Cr2RhCo (Fm-3m)

This crystal was derived from Fe2RhCo (Fm-3m; itself made from CoFe by substitution) by replacing Fe by Mn, then replacing Mn by Cr.

How was it computed?
The geometry is from PBEsol (VASP, 500 eV cutoff) under symmetry constraints. Single-point runs followed with all-electron LDA (FLEUR). Values from the machine-learned potential PET-OMat-S follow a separate relaxation.

Computing times, on virtual CPUs of a shared server
Method | k-points | One run
PBEsol (VASP) | 12×12×12 | not given
LDA (FLEUR) | 12×12×12 | 4.6 min on 2 CPUs
PET-OMat-S | n/a | under 1 s on 1 CPU
One run is the wall time to compute the 4-atom cell from scratch, at fixed geometry with those k-points, plus any analysis of its bands, orbitals and charges, which differs between methods.

The density of states is a broadened average over interpolated bands, and can be 20% or more from the value at the Fermi level itself. Bulk Cr2RhCo (Cr2RhCo) was computed with parallel spins. At its relaxed geometry under PBEsol, one antiparallel start ends about 60 meV per magnetic atom higher, and no other order was tried.

What does the calculation predict?
Property | PBEsol | PET-OMat-S | LDA
Formation energy (eV/atom) | 0.219 | 0.159 | n/a
Spin moment per atom (μB) | 1.47 | n/a | 1.42
Volume per atom (Å³) | 12.22 | 12.77 | n/a
Bulk modulus (GPa) | n/a | 227 | n/a
Density of states within 0.4 eV of E_F (states/eV per atom) | 1.18 | n/a | 1.37

It has no band gap in PBEsol, and the states at the Fermi level are mainly Cr d.

What is known of its stability?
At 0 K, PET-OMat-S finds no imaginary vibration in a supercell of 32 atoms. In PBEsol it is unstable against its elements.

Where are the atoms?
data_Cr2RhCo
_symmetry_space_group_name_H-M 'Fm-3m'
_symmetry_Int_Tables_number 225
_cell_length_a 5.804
_cell_length_b 5.804
_cell_length_c 5.804
_cell_angle_alpha 90
_cell_angle_beta 90
_cell_angle_gamma 90
loop_
_atom_site_label
_atom_site_fract_x
_atom_site_fract_y
_atom_site_fract_z
Cr1 0.25 0.25 0.25
Co1 0 0 0.5
Rh1 0 0 0